Relaxed structures: AgGaTe2

In AgGaTe2, a fraction x of the Ga atoms was replaced by Al. Every composition used one cell of 8 atoms with 2 of these sites, and the atoms and the lattice relaxed.

AgGaTe2 (I-42d), relaxed in WC (SIESTA):
{"group": "I-42d", "cell": {"a": 6.296, "c": 12.188}, "sites": [["Ag", "4a", 0, 0, 0], ["Ga", "4b", 0, 0, 0.5], ["Te", "8d", 0.2379, 0.25, 0.625]]}

Ag2AlGaTe4 (I-4), relaxed in WC (SIESTA):
{"group": "I-4", "cell": {"a": 6.3, "c": 12.145}, "sites": [["Ag", "2a", 0, 0, 0], ["Ag", "2c", 0, 0.5, 0.25], ["Al", "2d", 0, 0.5, 0.75], ["Ga", "2b", 0, 0, 0.5], ["Te", "8g", 0.2362, 0.2507, 0.6257]]}

AgAlTe2 (I-42d), relaxed in WC (SIESTA):
{"group": "I-42d", "cell": {"a": 6.302, "c": 12.109}, "sites": [["Ag", "4a", 0, 0, 0], ["Al", "4b", 0, 0, 0.5], ["Te", "8d", 0.2344, 0.25, 0.625]]}
